Relaxed structures: Ti2CuSn

In Ti2CuSn, one Cu atom in 8 was replaced by Pd, Pt or Au. All runs used one cell of 32 atoms, in which the atoms and the lattice relaxed.

Ti2CuSn (P4/mmm), relaxed in PBEsol:
{"group": "P4/mmm", "cell": {"a": 3.927, "c": 4.153}, "sites": [["Cu", "1a", 0, 0, 0], ["Sn", "1c", 0.5, 0.5, 0], ["Ti", "2e", 0, 0.5, 0.5]]}

Ti2CuSn (P4/mmm), relaxed in HSE06:
{"group": "P4/mmm", "cell": {"a": 3.99, "c": 4.145}, "sites": [["Cu", "1a", 0, 0, 0], ["Sn", "1c", 0.5, 0.5, 0], ["Ti", "2e", 0, 0.5, 0.5]]}

Pd substituting for Cu in Ti2CuSn (P4/mmm), 1 in 8, relaxed in r2SCAN:
{"group": "I4/mmm", "cell": {"a": 11.255, "c": 8.34}, "sites": [["Cu", "2b", 0, 0, 0.5], ["Cu", "4c", 0, 0.5, 0], ["Cu", "8h", 0.2497, 0.2497, 0.5], ["Pd", "2a", 0, 0, 0], ["Sn", "8i", 0, 0.2504, 0], ["Sn", "8j", 0, 0.2508, 0.5], ["Ti", "16k", 0.1248, 0.3752, 0.25], ["Ti", "16m", 0.1258, 0.1258, 0.2525]]}

Pd substituting for Cu in Ti2CuSn (P4/mmm), 1 in 8, relaxed in PBEsol:
{"group": "I4/mmm", "cell": {"a": 11.11, "c": 8.342}, "sites": [["Cu", "2b", 0, 0, 0.5], ["Cu", "4c", 0, 0.5, 0], ["Cu", "8h", 0.2499, 0.2499, 0.5], ["Pd", "2a", 0, 0, 0], ["Sn", "8i", 0, 0.2503, 0], ["Sn", "8j", 0, 0.2512, 0.5], ["Ti", "16k", 0.1249, 0.3751, 0.25], ["Ti", "16m", 0.1257, 0.1257, 0.2532]]}

Pd substituting for Cu in Ti2CuSn (P4/mmm), 1 in 8, relaxed in HSE06:
{"group": "I4/mmm", "cell": {"a": 11.278, "c": 8.329}, "sites": [["Cu", "2b", 0, 0, 0.5], ["Cu", "4c", 0, 0.5, 0], ["Cu", "8h", 0.2494, 0.2494, 0.5], ["Pd", "2a", 0, 0, 0], ["Sn", "8i", 0, 0.2502, 0], ["Sn", "8j", 0, 0.2505, 0.5], ["Ti", "16k", 0.1248, 0.3752, 0.25], ["Ti", "16m", 0.1255, 0.1255, 0.2516]]}

Pt substituting for Cu in Ti2CuSn (P4/mmm), 1 in 8, relaxed in r2SCAN:
{"group": "I4/mmm", "cell": {"a": 11.253, "c": 8.335}, "sites": [["Cu", "2b", 0, 0, 0.5], ["Cu", "4c", 0, 0.5, 0], ["Cu", "8h", 0.249, 0.249, 0.5], ["Pt", "2a", 0, 0, 0], ["Sn", "8i", 0, 0.2521, 0], ["Sn", "8j", 0, 0.25, 0.5], ["Ti", "16k", 0.1251, 0.3749, 0.25], ["Ti", "16m", 0.1253, 0.1253, 0.2507]]}

Pt substituting for Cu in Ti2CuSn (P4/mmm), 1 in 8, relaxed in PBEsol:
{"group": "I4/mmm", "cell": {"a": 11.116, "c": 8.33}, "sites": [["Cu", "2b", 0, 0, 0.5], ["Cu", "4c", 0, 0.5, 0], ["Cu", "8h", 0.2493, 0.2493, 0.5], ["Pt", "2a", 0, 0, 0], ["Sn", "8i", 0, 0.2521, 0], ["Sn", "8j", 0, 0.2504, 0.5], ["Ti", "16k", 0.1251, 0.3749, 0.25], ["Ti", "16m", 0.1253, 0.1253, 0.2513]]}

Pt substituting for Cu in Ti2CuSn (P4/mmm), 1 in 8, relaxed in HSE06:
{"group": "I4/mmm", "cell": {"a": 11.271, "c": 8.329}, "sites": [["Cu", "2b", 0, 0, 0.5], ["Cu", "4c", 0, 0.5, 0], ["Cu", "8h", 0.2488, 0.2488, 0.5], ["Pt", "2a", 0, 0, 0], ["Sn", "8i", 0, 0.2513, 0], ["Sn", "8j", 0, 0.2498, 0.5], ["Ti", "16k", 0.125, 0.375, 0.25], ["Ti", "16m", 0.125, 0.125, 0.25]]}

Au substituting for Cu in Ti2CuSn (P4/mmm), 1 in 8, relaxed in r2SCAN:
{"group": "I4/mmm", "cell": {"a": 11.303, "c": 8.315}, "sites": [["Au", "2a", 0, 0, 0], ["Cu", "2b", 0, 0, 0.5], ["Cu", "4c", 0, 0.5, 0], ["Cu", "8h", 0.2499, 0.2499, 0], ["Sn", "8i", 0, 0.2543, 0], ["Sn", "8j", 0, 0.2507, 0.5], ["Ti", "16k", 0.1249, 0.3751, 0.25], ["Ti", "16m", 0.1263, 0.1263, 0.2527]]}

Au substituting for Cu in Ti2CuSn (P4/mmm), 1 in 8, relaxed in PBEsol:
{"group": "I4/mmm", "cell": {"a": 11.158, "c": 8.318}, "sites": [["Au", "2a", 0, 0, 0], ["Cu", "2b", 0, 0, 0.5], ["Cu", "4c", 0, 0.5, 0], ["Cu", "8h", 0.2497, 0.2497, 0], ["Sn", "8i", 0, 0.2541, 0], ["Sn", "8j", 0, 0.2511, 0.5], ["Ti", "16k", 0.1249, 0.3751, 0.25], ["Ti", "16m", 0.1263, 0.1263, 0.2535]]}

Au substituting for Cu in Ti2CuSn (P4/mmm), 1 in 8, relaxed in HSE06:
{"group": "I4/mmm", "cell": {"a": 11.321, "c": 8.312}, "sites": [["Au", "2a", 0, 0, 0], ["Cu", "2b", 0, 0, 0.5], ["Cu", "4c", 0, 0.5, 0], ["Cu", "8h", 0.2499, 0.2499, 0.5], ["Sn", "8i", 0, 0.2541, 0], ["Sn", "8j", 0, 0.2505, 0.5], ["Ti", "16k", 0.1248, 0.3752, 0.25], ["Ti", "16m", 0.1259, 0.1259, 0.2519]]}
